Relaxed structures: In2AlAs2Sb

In In2AlAs2Sb, every As atom was replaced by N or P. Each began in the structure of In2AlAs2Sb, and the atoms and the lattice relaxed within its symmetry.

In2AlAs2Sb (Imm2), relaxed in PBEsol (VASP):
{"group": "Imm2", "cell": {"a": 4.303, "b": 4.335, "c": 18.291}, "sites": [["Al", "2b", 0, 0.5, 0.4247], ["As", "2a", 0, 0, 0.663], ["As", "2a", 0, 0, 0.9961], ["In", "2b", 0, 0.5, 0.0796], ["In", "2b", 0, 0.5, 0.7454], ["Sb", "2a", 0, 0, 0.3413]]}

In2AlAs2Sb (Imm2), relaxed in revPBE (SIESTA):
{"group": "Imm2", "cell": {"a": 4.408, "b": 4.442, "c": 18.802}, "sites": [["Al", "2a", 0, 0, 0.424], ["As", "2b", 0, 0.5, 0.6632], ["As", "2b", 0, 0.5, 0.9951], ["In", "2a", 0, 0, 0.0792], ["In", "2a", 0, 0, 0.7463], ["Sb", "2b", 0, 0.5, 0.3422]]}

In2AlP2Sb (Imm2), relaxed in revPBE (SIESTA):
{"group": "Imm2", "cell": {"a": 4.281, "b": 4.33, "c": 18.317}, "sites": [["Al", "2b", 0, 0.5, 0.4282], ["In", "2b", 0, 0.5, 0.079], ["In", "2b", 0, 0.5, 0.7423], ["P", "2a", 0, 0, 0.6612], ["P", "2a", 0, 0, 0.9968], ["Sb", "2a", 0, 0, 0.3425]]}

In2AlP2Sb (Imm2), held on the lattice of In2AlAs2Sb, relaxed in PBEsol (VASP):
{"group": "Imm2", "cell": {"a": 4.303, "b": 4.335, "c": 18.291}, "sites": [["Al", "2b", 0, 0.5, 0.4284], ["In", "2b", 0, 0.5, 0.0797], ["In", "2b", 0, 0.5, 0.7417], ["P", "2a", 0, 0, 0.661], ["P", "2a", 0, 0, 0.998], ["Sb", "2a", 0, 0, 0.3413]]}
